Relaxed structures: CaCdBiF

In CaCdBiF, every Cd atom was replaced by Mg, Zn or Hg. Each began in the structure of CaCdBiF, and the atoms and the lattice relaxed within its symmetry.

CaCdBiF (P4/nmm), relaxed in optB88-vdW (SIESTA):
{"group": "P4/nmm", "origin": 2, "cell": {"a": 4.373, "c": 9.473}, "sites": [["Bi", "2c", 0.25, 0.25, 0.2164], ["Ca", "2c", 0.25, 0.25, 0.6176], ["Cd", "2a", 0.25, 0.75, 0], ["F", "2b", 0.25, 0.75, 0.5]]}

CaMgBiF (P4/nmm), relaxed in PBEsol (our DFT code):
{"group": "P4/nmm", "origin": 2, "cell": {"a": 4.361, "c": 9.226}, "sites": [["Bi", "2c", 0.25, 0.25, 0.2075], ["Ca", "2c", 0.25, 0.25, 0.6144], ["F", "2b", 0.25, 0.75, 0.5], ["Mg", "2a", 0.25, 0.75, 0]]}

CaMgBiF (P4/nmm), relaxed in optB88-vdW (SIESTA):
{"group": "P4/nmm", "origin": 2, "cell": {"a": 4.39, "c": 9.351}, "sites": [["Bi", "2c", 0.25, 0.25, 0.2071], ["Ca", "2c", 0.25, 0.25, 0.6149], ["F", "2b", 0.25, 0.75, 0.5], ["Mg", "2a", 0.25, 0.75, 0]]}

CaZnBiF (P4/nmm), relaxed in PBEsol (our DFT code):
{"group": "P4/nmm", "origin": 2, "cell": {"a": 4.192, "c": 9.277}, "sites": [["Bi", "2c", 0.25, 0.25, 0.1955], ["Ca", "2c", 0.25, 0.25, 0.6247], ["F", "2b", 0.25, 0.75, 0.5], ["Zn", "2a", 0.25, 0.75, 0]]}

CaZnBiF (P4/nmm), relaxed in optB88-vdW (SIESTA):
{"group": "P4/nmm", "origin": 2, "cell": {"a": 4.228, "c": 9.381}, "sites": [["Bi", "2c", 0.25, 0.25, 0.1972], ["Ca", "2c", 0.25, 0.25, 0.6243], ["F", "2b", 0.25, 0.75, 0.5], ["Zn", "2a", 0.25, 0.75, 0]]}

CaHgBiF (P4/nmm), unstable to distortion according to a learned potential, relaxed in PBEsol (our DFT code):
{"group": "P4/nmm", "origin": 2, "cell": {"a": 4.365, "c": 9.494}, "sites": [["Bi", "2c", 0.25, 0.25, 0.2145], ["Ca", "2c", 0.25, 0.25, 0.6145], ["F", "2b", 0.25, 0.75, 0.5], ["Hg", "2a", 0.25, 0.75, 0]]}

CaHgBiF (P4/nmm), unstable to distortion according to a learned potential, relaxed in optB88-vdW (SIESTA):
{"group": "P4/nmm", "origin": 2, "cell": {"a": 4.426, "c": 9.281}, "sites": [["Bi", "2c", 0.25, 0.25, 0.2184], ["Ca", "2c", 0.25, 0.25, 0.6166], ["F", "2b", 0.25, 0.75, 0.5], ["Hg", "2a", 0.25, 0.75, 0]]}

CaHgBiF (P4/nmm), held on the lattice of CaCdBiF, relaxed in r2SCAN (our DFT code):
{"group": "P4/nmm", "origin": 2, "cell": {"a": 4.383, "c": 9.476}, "sites": [["Bi", "2c", 0.25, 0.25, 0.2157], ["Ca", "2c", 0.25, 0.25, 0.6149], ["F", "2b", 0.25, 0.75, 0.5], ["Hg", "2a", 0.25, 0.75, 0]]}

CaHgBiF (P4/nmm), held on the lattice of CaCdBiF, relaxed in PBEsol (our DFT code):
{"group": "P4/nmm", "origin": 2, "cell": {"a": 4.346, "c": 9.38}, "sites": [["Bi", "2c", 0.25, 0.25, 0.2166], ["Ca", "2c", 0.25, 0.25, 0.6162], ["F", "2b", 0.25, 0.75, 0.5], ["Hg", "2a", 0.25, 0.75, 0]]}

CaHgBiF (P4/nmm), held on the lattice of CaCdBiF, relaxed in optB88-vdW (SIESTA):
{"group": "P4/nmm", "origin": 2, "cell": {"a": 4.374, "c": 9.468}, "sites": [["Bi", "2c", 0.25, 0.25, 0.2174], ["Ca", "2c", 0.25, 0.25, 0.6174], ["F", "2b", 0.25, 0.75, 0.5], ["Hg", "2a", 0.25, 0.75, 0]]}
